Computed properties of Ta2Nb2TiWN6 (P-6)

This crystal was built from TaNbMoN3 (P-6; itself made from TaN by substitution) by replacing 50% of the Mo by W in an ordered pattern, then replacing Mo by Ti.

Method
Quantum ESPRESSO relaxed the cell in PBE, with GBRV 1.5 ultrasoft PBE pseudopotentials, cutoffs of 50 Ry for the orbitals and 400 Ry for the density, and Gaussian smearing of 0.1 eV. A copy was also relaxed with the machine-learned potential PET-OMat-S.

Computing times, on virtual CPUs of a shared server
Method | k-points | One run
PBE (Quantum ESPRESSO) | 7×7×6 | 2.4 min on 8 CPUs
PET-OMat-S | n/a | under 1 s on 1 CPU
One run is the wall time to compute the 12-atom cell from scratch, at fixed geometry with those k-points, plus any analysis of its bands, orbitals and charges, which differs between methods.

The density of states is a broadened average over interpolated bands, and can be 20% or more from the value at the Fermi level itself.

Properties
Property | Method and value
Formation energy (eV/atom) | PBE gives −1.098, PET-OMat-S gives −1.048
Volume per atom (Å³) | PBE gives 11.21, PET-OMat-S gives 11.33
Bulk modulus (GPa) | PET-OMat-S gives 281
Density of states within 0.4 eV of E_F (states/eV per atom) | PBE gives 0.14

It has no band gap in PBE.

Stability
At 0 K, PET-OMat-S finds no imaginary vibration in a supercell of 48 atoms.

Structure
data_Ta2Nb2TiWN6
_symmetry_space_group_name_H-M 'P-6'
_symmetry_Int_Tables_number 174
_cell_length_a 5.192
_cell_length_b 5.192
_cell_length_c 5.763
_cell_angle_alpha 90
_cell_angle_beta 90
_cell_angle_gamma 120
loop_
_atom_site_label
_atom_site_fract_x
_atom_site_fract_y
_atom_site_fract_z
N1 0.3949 0.0058 0.2487
Nb1 0.3333 0.6667 0
Nb2 0.3333 0.6667 0.5
W1 0.6667 0.3333 0
Ti1 0.6667 0.3333 0.5
Ta1 0 0 0.2526